Relaxed structures: PuCo3

Biaxial strain was applied to PuCo3 in the (0001) plane. Positive strain is tensile. The atoms and the rest of the lattice relaxed, so that the only stress is the imposed one.

PuCo3 (R-3m), +0.5% biaxial strain in the (0001) plane, spin-polarized, relaxed in PBEsol (doubtful):
{"group": "R-3m", "cell": {"a": 4.833, "c": 23.859}, "sites": [["Co", "3b", 0, 0, 0.5], ["Co", "6c", 0, 0, 0.3336], ["Co", "18h", 0.0011, 0.5005, 0.918], ["Pu", "3a", 0, 0, 0], ["Pu", "6c", 0, 0, 0.1405]]}

PuCo3 (R-3m), +1% biaxial strain in the (0001) plane, spin-polarized, relaxed in PBEsol (doubtful):
{"group": "R-3m", "cell": {"a": 4.857, "c": 23.761}, "sites": [["Co", "3b", 0, 0, 0.5], ["Co", "6c", 0, 0, 0.3336], ["Co", "18h", 0.0012, 0.5006, 0.9179], ["Pu", "3a", 0, 0, 0], ["Pu", "6c", 0, 0, 0.1405]]}

PuCo3 (R-3m), +1.5% biaxial strain in the (0001) plane, spin-polarized, relaxed in PBEsol (doubtful):
{"group": "R-3m", "cell": {"a": 4.881, "c": 23.663}, "sites": [["Co", "3b", 0, 0, 0.5], ["Co", "6c", 0, 0, 0.3337], ["Co", "18h", 0.0013, 0.5007, 0.9179], ["Pu", "3a", 0, 0, 0], ["Pu", "6c", 0, 0, 0.1405]]}

PuCo3 (R-3m), +1.5% biaxial strain in the (0001) plane, other dimensions held, spin-polarized, relaxed in PBEsol (doubtful):
{"group": "R-3m", "cell": {"a": 4.881, "c": 23.955}, "sites": [["Co", "3b", 0, 0, 0.5], ["Co", "6c", 0, 0, 0.3336], ["Co", "18h", 0.001, 0.5005, 0.9181], ["Pu", "3a", 0, 0, 0], ["Pu", "6c", 0, 0, 0.1404]]}
